Hexagonal LiAuSe from first principles

This crystal was built from LiAuTe (P63/mmc; itself made from NaAuTe by substitution) by replacing Te by Se.

Method
The geometry is from PBEsol (Quantum ESPRESSO, 40 Ry cutoff) under symmetry constraints. Values from r2SCAN+SOC (our DFT code), the machine-learned potential PET-MAD-S 1.6 and BLYP (our DFT code) follow a separate relaxation.

Computing times, on virtual CPUs of a shared Intel Xeon (Granite Rapids) server
Method | k-points | One run
PBEsol (Quantum ESPRESSO) | 7×7×4 | not given
BLYP (our DFT code) | 7×7×4 | 6.5 s on 1 CPU
r2SCAN+SOC (our DFT code) | 7×7×4 | 2.2 min on 2 CPUs
PET-MAD-S 1.6 | n/a | under 1 s on 1 CPU
One run is the wall time to compute the 6-atom cell from scratch, at fixed geometry with those k-points, plus any analysis of its bands, orbitals and charges, which differs between methods.

A machine-learned potential finds that this structure, once disturbed, distorts and gains at least 141 meV per atom.

Structure
The crystal is hexagonal (P63/mmc). Its primitive cell in POSCAR format:
LiAuSe
1.0
4.3528 0 0
-2.1764 3.7696 0
0 0 7.0942
Li Se Au
2 2 2
Direct
0 0 0
0 0 0.5
0.3333 0.6667 0.75
0.6667 0.3333 0.25
0.3333 0.6667 0.25
0.6667 0.3333 0.75

Properties
Property | Method and value
Formation energy (eV/atom) | PBEsol gives −0.481, PET-MAD-S 1.6 gives −0.549, BLYP gives −0.585
Volume per atom (Å³) | PBEsol gives 19.40, r2SCAN+SOC gives 20.20, PET-MAD-S 1.6 gives 20.28, BLYP gives 22.84
Highest TO phonon at Γ (cm⁻¹) | PBEsol gives 226, PET-MAD-S 1.6 gives 235, BLYP gives 123

It has no band gap in PBEsol. Local-orbital PBE+D3(BJ) in the program SIESTA disagrees on the highest TO phonon at Γ, giving 340 cm⁻¹.

Stability
At 0 K, PBEsol finds it unstable, with imaginary vibration at the zone centre (down to 62i cm⁻¹).